Relaxed structures: O

Hydrostatic pressure was applied to O. The atoms and the lattice relaxed at each pressure.

O (I4/mmm), unstable to distortion according to a learned potential, relaxed in r2SCAN+D3(BJ) (VASP) (doubtful):
{"group": "I4/mmm", "cell": {"a": 2.348, "c": 7.492}, "sites": [["O", "4e", 0, 0, 0.0814]]}

O (I4/mmm), unstable to distortion according to a learned potential, relaxed in rev-vdW-DF2 (Quantum ESPRESSO):
{"group": "I4/mmm", "cell": {"a": 2.37, "c": 7.602}, "sites": [["O", "4e", 0, 0, 0.0798]]}

O (I4/mmm), unstable to distortion according to a learned potential, relaxed in vdW-DF2 (VASP):
{"group": "I4/mmm", "cell": {"a": 2.448, "c": 7.708}, "sites": [["O", "4e", 0, 0, 0.0808]]}

O (I4/mmm), unstable to distortion according to a learned potential, relaxed in LDA (GPAW):
{"group": "I4/mmm", "cell": {"a": 2.289, "c": 7.387}, "sites": [["O", "4e", 0, 0, 0.0812]]}

O (I4/mmm), unstable to distortion according to a learned potential, relaxed in optB88-vdW (SIESTA):
{"group": "I4/mmm", "cell": {"a": 2.38, "c": 7.448}, "sites": [["O", "4e", 0, 0, 0.0835]]}

O (I4/mmm), at 2 GPa, relaxed in r2SCAN+D3(BJ) (VASP) (doubtful):
{"group": "I4/mmm", "cell": {"a": 2.327, "c": 7.239}, "sites": [["O", "4e", 0, 0, 0.0842]]}

O (I4/mmm), at 2 GPa, relaxed in rev-vdW-DF2 (Quantum ESPRESSO):
{"group": "I4/mmm", "cell": {"a": 2.345, "c": 7.332}, "sites": [["O", "4e", 0, 0, 0.0827]]}

O (I4/mmm), at 2 GPa, relaxed in vdW-DF2 (VASP):
{"group": "I4/mmm", "cell": {"a": 2.418, "c": 7.41}, "sites": [["O", "4e", 0, 0, 0.084]]}

O (I4/mmm), at 2 GPa, relaxed in LDA (GPAW):
{"group": "I4/mmm", "cell": {"a": 2.272, "c": 7.126}, "sites": [["O", "4e", 0, 0, 0.0841]]}

O (I4/mmm), at 2 GPa, relaxed in optB88-vdW (SIESTA):
{"group": "I4/mmm", "cell": {"a": 2.356, "c": 7.233}, "sites": [["O", "4e", 0, 0, 0.0858]]}

O (I4/mmm), at 4 GPa, relaxed in r2SCAN+D3(BJ) (VASP) (doubtful):
{"group": "I4/mmm", "cell": {"a": 2.309, "c": 7.08}, "sites": [["O", "4e", 0, 0, 0.0861]]}

O (I4/mmm), at 4 GPa, relaxed in rev-vdW-DF2 (Quantum ESPRESSO):
{"group": "I4/mmm", "cell": {"a": 2.324, "c": 7.149}, "sites": [["O", "4e", 0, 0, 0.0848]]}

O (I4/mmm), at 4 GPa, relaxed in vdW-DF2 (VASP):
{"group": "I4/mmm", "cell": {"a": 2.395, "c": 7.232}, "sites": [["O", "4e", 0, 0, 0.086]]}

O (I4/mmm), at 4 GPa, relaxed in LDA (GPAW):
{"group": "I4/mmm", "cell": {"a": 2.257, "c": 6.971}, "sites": [["O", "4e", 0, 0, 0.0859]]}

O (I4/mmm), at 4 GPa, relaxed in optB88-vdW (SIESTA):
{"group": "I4/mmm", "cell": {"a": 2.335, "c": 7.097}, "sites": [["O", "4e", 0, 0, 0.0874]]}

O (I4/mmm), at 6 GPa, relaxed in r2SCAN+D3(BJ) (VASP) (doubtful):
{"group": "I4/mmm", "cell": {"a": 2.293, "c": 6.963}, "sites": [["O", "4e", 0, 0, 0.0874]]}

O (I4/mmm), at 6 GPa, relaxed in rev-vdW-DF2 (Quantum ESPRESSO):
{"group": "I4/mmm", "cell": {"a": 2.307, "c": 7.018}, "sites": [["O", "4e", 0, 0, 0.0863]]}

O (I4/mmm), at 6 GPa, relaxed in vdW-DF2 (VASP):
{"group": "I4/mmm", "cell": {"a": 2.375, "c": 7.103}, "sites": [["O", "4e", 0, 0, 0.0875]]}

O (I4/mmm), at 6 GPa, relaxed in LDA (GPAW):
{"group": "I4/mmm", "cell": {"a": 2.244, "c": 6.859}, "sites": [["O", "4e", 0, 0, 0.0873]]}

O (I4/mmm), at 6 GPa, relaxed in optB88-vdW (SIESTA):
{"group": "I4/mmm", "cell": {"a": 2.317, "c": 6.993}, "sites": [["O", "4e", 0, 0, 0.0886]]}
